Relaxed structures: RhPdNiAl

One point defect at a time was put into RhPdNiAl: Pd-on-Al antisite; Ni-on-Pd antisite. The perfect cell has 32 atoms. Its lattice was held, and the atoms relaxed.

RhPdNiAl (F-43m), spin-polarized, relaxed in LDA (our DFT code) (doubtful):
{"group": "F-43m", "cell": {"a": 5.86}, "sites": [["Al", "4b", 0, 0, 0.5], ["Ni", "4a", 0, 0, 0], ["Pd", "4c", 0.25, 0.25, 0.25], ["Rh", "4d", 0.25, 0.25, 0.75]]}

A neutral Pd-on-Al antisite in RhPdNiAl (F-43m), 32-atom cell, spin-polarized, relaxed in r2SCAN (our DFT code):
{"group": "F-43m", "cell": {"a": 11.884}, "sites": [["Al", "4c", 0.25, 0.25, 0.25], ["Al", "24f", 0, 0, 0.2486], ["Ni", "4a", 0, 0, 0], ["Ni", "4b", 0, 0, 0.5], ["Ni", "24g", 0.0042, 0.25, 0.75], ["Pd", "4d", 0.25, 0.25, 0.75], ["Pd", "16e", 0.1212, 0.1212, 0.8788], ["Pd", "16e", 0.1262, 0.1262, 0.3738], ["Rh", "16e", 0.121, 0.121, 0.621], ["Rh", "16e", 0.1267, 0.1267, 0.1267]]}

A neutral Pd-on-Al antisite in RhPdNiAl (F-43m), 32-atom cell, spin-polarized, relaxed in PBEsol (Quantum ESPRESSO):
{"group": "F-43m", "cell": {"a": 11.834}, "sites": [["Al", "4c", 0.25, 0.25, 0.25], ["Al", "24f", 0, 0, 0.2494], ["Ni", "4a", 0, 0, 0], ["Ni", "4b", 0, 0, 0.5], ["Ni", "24g", 0.0051, 0.25, 0.75], ["Pd", "4d", 0.25, 0.25, 0.75], ["Pd", "16e", 0.1211, 0.1211, 0.8789], ["Pd", "16e", 0.1265, 0.1265, 0.3735], ["Rh", "16e", 0.1206, 0.1206, 0.6206], ["Rh", "16e", 0.1266, 0.1266, 0.1266]]}

A neutral Pd-on-Al antisite in RhPdNiAl (F-43m), 32-atom cell, spin-polarized, relaxed in LDA (our DFT code):
{"group": "F-43m", "cell": {"a": 11.72}, "sites": [["Al", "4c", 0.25, 0.25, 0.25], ["Al", "24f", 0, 0, 0.2495], ["Ni", "4a", 0, 0, 0], ["Ni", "4b", 0, 0, 0.5], ["Ni", "24g", 0.0051, 0.25, 0.75], ["Pd", "4d", 0.25, 0.25, 0.75], ["Pd", "16e", 0.1211, 0.1211, 0.8789], ["Pd", "16e", 0.1265, 0.1265, 0.3735], ["Rh", "16e", 0.1207, 0.1207, 0.6207], ["Rh", "16e", 0.1265, 0.1265, 0.1265]]}

A neutral Ni-on-Pd antisite in RhPdNiAl (F-43m), 32-atom cell, spin-polarized, relaxed in r2SCAN (our DFT code):
{"group": "F-43m", "cell": {"a": 11.884}, "sites": [["Al", "16e", 0.1217, 0.1217, 0.8783], ["Al", "16e", 0.1262, 0.1262, 0.3738], ["Ni", "4a", 0, 0, 0], ["Ni", "16e", 0.1206, 0.1206, 0.1206], ["Ni", "16e", 0.1256, 0.1256, 0.6256], ["Pd", "4b", 0, 0, 0.5], ["Pd", "24g", 0.0005, 0.25, 0.25], ["Rh", "4c", 0.25, 0.25, 0.25], ["Rh", "4d", 0.25, 0.25, 0.75], ["Rh", "24f", 0, 0, 0.2515]]}

A neutral Ni-on-Pd antisite in RhPdNiAl (F-43m), 32-atom cell, spin-polarized, relaxed in PBEsol (Quantum ESPRESSO):
{"group": "F-43m", "cell": {"a": 11.834}, "sites": [["Al", "16e", 0.123, 0.123, 0.877], ["Al", "16e", 0.1254, 0.1254, 0.3746], ["Ni", "4a", 0, 0, 0], ["Ni", "16e", 0.1212, 0.1212, 0.1212], ["Ni", "16e", 0.1251, 0.1251, 0.6251], ["Pd", "4b", 0, 0, 0.5], ["Pd", "24g", 0.0008, 0.25, 0.25], ["Rh", "4c", 0.25, 0.25, 0.25], ["Rh", "4d", 0.25, 0.25, 0.75], ["Rh", "24f", 0, 0, 0.2493]]}

A neutral Ni-on-Pd antisite in RhPdNiAl (F-43m), 32-atom cell, spin-polarized, relaxed in LDA (our DFT code) (doubtful):
{"group": "F-43m", "cell": {"a": 11.72}, "sites": [["Al", "16e", 0.1228, 0.1228, 0.8772], ["Al", "16e", 0.1254, 0.1254, 0.3746], ["Ni", "4a", 0, 0, 0], ["Ni", "16e", 0.1212, 0.1212, 0.1212], ["Ni", "16e", 0.1251, 0.1251, 0.6251], ["Pd", "4b", 0, 0, 0.5], ["Pd", "24g", 0.0008, 0.25, 0.25], ["Rh", "4c", 0.25, 0.25, 0.25], ["Rh", "4d", 0.25, 0.25, 0.75], ["Rh", "24f", 0, 0, 0.2495]]}
